Computed properties of BiSbSTe2 (R3m)

The starting structure is that of Sb2Te3 (R-3m), with 1/2 of the Sb replaced by Bi and 1/3 of the Te replaced by S in one ordered arrangement.

GPAW relaxed the cell in PBE+D3(BJ), with GPAW's PBE PAW data sets, plane waves to 550 eV, Gaussian smearing of 0.1 eV, D3(BJ) dispersion. That geometry also served for GLLB-SC (GPAW). A copy was also relaxed with the machine-learned potential PET-OMat-S+D3(BJ).

Computing times, on virtual CPUs of a shared server
Method | k-points | One run
PBE+D3(BJ) (GPAW) | 10×10×10 | 6.2 min on 8 CPUs
GLLB-SC (GPAW) | 10×10×10 | 12 min on 2 CPUs
PET-OMat-S+D3(BJ) | n/a | under 1 s on 1 CPU
One run is the wall time to compute the 5-atom cell from scratch, at fixed geometry with those k-points, plus any analysis of its bands, orbitals and charges, which differs between methods.

Spin-orbit coupling is left out of the properties listed below, though the crystal holds Bi and Te. The formation energy's elemental references include the S8 molecule.

The crystal is trigonal, R3m (No. 160, hexagonal axes), with a = 4.188 Å, c = 29.088 Å. Its sites are S 3a (0, 0, 0.9980); Sb 3a (0, 0, 0.6087); Te 3a (0, 0, 0.7867), 3a (0, 0, 0.2158); Bi 3a (0, 0, 0.3907). Bi has 3 S at 2.97 and 3 Te at 3.03 Å; Sb has 3 S at 2.92 and 3 Te at 2.97 Å.

Property | Method and value
Band gap (eV) | GLLB-SC gives 0.33
Formation energy (eV/atom) | PBE+D3(BJ) gives −0.272, PET-OMat-S+D3(BJ) gives −0.270
Volume per atom (Å³) | PBE+D3(BJ) gives 29.46, PET-OMat-S+D3(BJ) gives 29.87
Bulk modulus (GPa) | PET-OMat-S+D3(BJ) gives 39

At 0 K, PET-OMat-S+D3(BJ) finds no imaginary vibration at the zone centre.